Computed properties of InGa3AlSbAs4 (Cm)

This crystal was built from Ga4AlPAs4 (Imm2; itself made from GaAs by substitution) by replacing 25% of the Ga by In in an ordered pattern, then replacing P by Sb.

Method
r2SCAN: meta-GGA DFT (VASP), gave the structure
HSE06@PBE: hybrid DFT (GPAW), at the r2SCAN geometry
PBEsol: plane-wave DFT (VASP), relaxed for itself

Computing times, on virtual CPUs of a shared Intel Xeon server
Method | k-points | One run
r2SCAN (VASP) | 7×6×7 | not given
PBEsol (VASP) | 7×6×7 | not given
TPSS (VASP) | 7×6×7 | not given
HSE06@PBE (GPAW) | 4×3×4 | 6.5 min on 6 CPUs
One run is the wall time to compute the 10-atom cell from scratch, at fixed geometry with those k-points, plus any analysis of its bands, orbitals and charges, which differs between methods.

Structure
Monoclinic, Cm (No. 8), with a = 21.491 Å, b = 4.139 Å, c = 5.868 Å, β = 105.8°
Al 2a (0.0027, 0, 0.034)
Sb 2a (0.4998, 0, 0.756)
In 2a (0.8003, 0, 0.792)
Ga 2a (0.3965, 0, 0.389), 2a (0.6041, 0, 0.599), 2a (0.1967, 0, 0.189)
As 2a (0.1034, 0, 0.361), 2a (0.6968, 0, 0.953), 2a (0.2969, 0, 0.515), 2a (0.9028, 0, 0.162)

Al has 2 As at 2.46 to 2.47 and 2 Sb at 2.63 Å; In has 4 As at 2.62 to 2.64 Å.

Stability
At 0 K, the machine-learned potential MACE-MPA-0 finds no imaginary vibration in a supercell of 80 atoms.

Properties
Property | Method and value
Band gap (eV) | r2SCAN gives 0.55, HSE06@PBE gives 0.79, PBEsol gives 0.10
Formation energy (eV/atom) | r2SCAN gives −0.398, PBEsol gives −0.245
Volume per atom (Å³) | r2SCAN gives 25.11, PBEsol gives 24.98
Harmonic-mean electron mass (m_e) | r2SCAN gives 0.048
Harmonic-mean hole mass (m_e) | r2SCAN gives 0.11

In r2SCAN the gap is direct; the valence edge is mainly As p and Sb p; the conduction edge is mainly Ga s and As s. The tight-binding model GFN1-xTB has no result, as it failed a test of convergence.